Relaxed structures: InP

The amount of Fe in InP was varied, by putting it in place of one In atom in cells of 32, 16 and 8 atoms. In each cell the atoms and the lattice relaxed.

InP (Fm-3m), relaxed in WC (GPAW):
{"group": "Fm-3m", "cell": {"a": 5.456}, "sites": [["In", "4a", 0, 0, 0], ["P", "4b", 0, 0, 0.5]]}

InP (Fm-3m), relaxed in vdW-DF3-opt1 (Quantum ESPRESSO):
{"group": "Fm-3m", "cell": {"a": 5.488}, "sites": [["In", "4a", 0, 0, 0], ["P", "4b", 0, 0, 0.5]]}

Fe substituting for In in InP (Fm-3m), 6.25% Fe, relaxed in r2SCAN (our DFT code):
{"group": "R3m", "cell": {"a": 15.454, "c": 9.472}, "sites": [["Fe", "3a", 0, 0, 0.9794], ["In", "9b", 0.0834, 0.1669, 0.6706], ["In", "9b", 0.1637, 0.0819, 0.3322], ["In", "9b", 0.1749, 0.3498, 0.3457], ["In", "18c", 0.0007, 0.2493, 0.007], ["P", "3a", 0, 0, 0.5187], ["P", "9b", 0.0054, 0.5027, 0.5002], ["P", "9b", 0.0655, 0.131, 0.135], ["P", "9b", 0.1522, 0.0761, 0.8574], ["P", "18c", 0.0002, 0.2491, 0.4929]]}

Fe substituting for In in InP (Fm-3m), 6.25% Fe, relaxed in PBEsol (our DFT code):
{"group": "R3m", "cell": {"a": 15.353, "c": 9.409}, "sites": [["Fe", "3a", 0, 0, 0.9757], ["In", "9b", 0.0838, 0.1676, 0.671], ["In", "9b", 0.1631, 0.0815, 0.3331], ["In", "9b", 0.1742, 0.3483, 0.3414], ["In", "18c", 0.0838, 0.4165, 0.6739], ["P", "3a", 0, 0, 0.5178], ["P", "9b", 0.0047, 0.5023, 0.5039], ["P", "9b", 0.0645, 0.129, 0.1318], ["P", "9b", 0.1501, 0.075, 0.8596], ["P", "18c", 0.0014, 0.2497, 0.4936]]}

Fe substituting for In in InP (Fm-3m), 6.25% Fe, relaxed in vdW-DF3-opt1 (Quantum ESPRESSO):
{"group": "R3m", "cell": {"a": 15.445, "c": 9.468}, "sites": [["Fe", "3a", 0, 0, 0.9814], ["In", "9b", 0.0837, 0.1675, 0.6697], ["In", "9b", 0.164, 0.082, 0.3333], ["In", "9b", 0.1728, 0.3457, 0.3409], ["In", "18c", 0.0837, 0.4169, 0.6724], ["P", "3a", 0, 0, 0.5152], ["P", "9b", 0.004, 0.502, 0.502], ["P", "9b", 0.0656, 0.1313, 0.1345], ["P", "9b", 0.1475, 0.0738, 0.8599], ["P", "18c", 0.0007, 0.2497, 0.495]]}

Fe substituting for In in InP (Fm-3m), 12.5% Fe, spin-polarized, relaxed in r2SCAN (our DFT code):
{"group": "Fm-3m", "cell": {"a": 10.879}, "sites": [["Fe", "4a", 0, 0, 0], ["In", "4b", 0, 0, 0.5], ["In", "24d", 0, 0.25, 0.25], ["P", "8c", 0.25, 0.25, 0.25], ["P", "24e", 0, 0, 0.236]]}

Fe substituting for In in InP (Fm-3m), 12.5% Fe, spin-polarized, relaxed in PBEsol (our DFT code):
{"group": "Fm-3m", "cell": {"a": 10.803}, "sites": [["Fe", "4a", 0, 0, 0], ["In", "4b", 0, 0, 0.5], ["In", "24d", 0, 0.25, 0.25], ["P", "8c", 0.25, 0.25, 0.25], ["P", "24e", 0, 0, 0.2139]]}

Fe substituting for In in InP (Fm-3m), 25% Fe, spin-polarized, relaxed in r2SCAN (our DFT code):
{"group": "R3m", "cell": {"a": 7.659, "c": 9.422}, "sites": [["Fe", "3a", 0, 0, 0.0368], ["In", "9b", 0.1673, 0.3346, 0.337], ["P", "3a", 0, 0, 0.5009], ["P", "9b", 0.1757, 0.3513, 0.8241]]}

Fe substituting for In in InP (Fm-3m), 25% Fe, spin-polarized, relaxed in PBEsol (our DFT code):
{"group": "R3m", "cell": {"a": 7.526, "c": 9.446}, "sites": [["Fe", "3a", 0, 0, 0.0181], ["In", "9b", 0.0008, 0.5004, 0.0151], ["P", "3a", 0, 0, 0.5132], ["P", "9b", 0.192, 0.384, 0.8148]]}

Fe substituting for In in InP (Fm-3m), 25% Fe, spin-polarized, relaxed in WC (GPAW):
{"group": "R3m", "cell": {"a": 7.545, "c": 9.377}, "sites": [["Fe", "3a", 0, 0, 0.017], ["In", "9b", 0.0002, 0.5001, 0.0128], ["P", "3a", 0, 0, 0.5105], ["P", "9b", 0.1868, 0.3736, 0.8184]]}

Fe substituting for In in InP (Fm-3m), 25% Fe, spin-polarized, relaxed in rSCAN (VASP):
{"group": "R3m", "cell": {"a": 7.652, "c": 9.424}, "sites": [["Fe", "3a", 0, 0, 0.038], ["In", "9b", 0.1674, 0.3348, 0.3371], ["P", "3a", 0, 0, 0.5009], ["P", "9b", 0.1761, 0.3522, 0.8237]]}
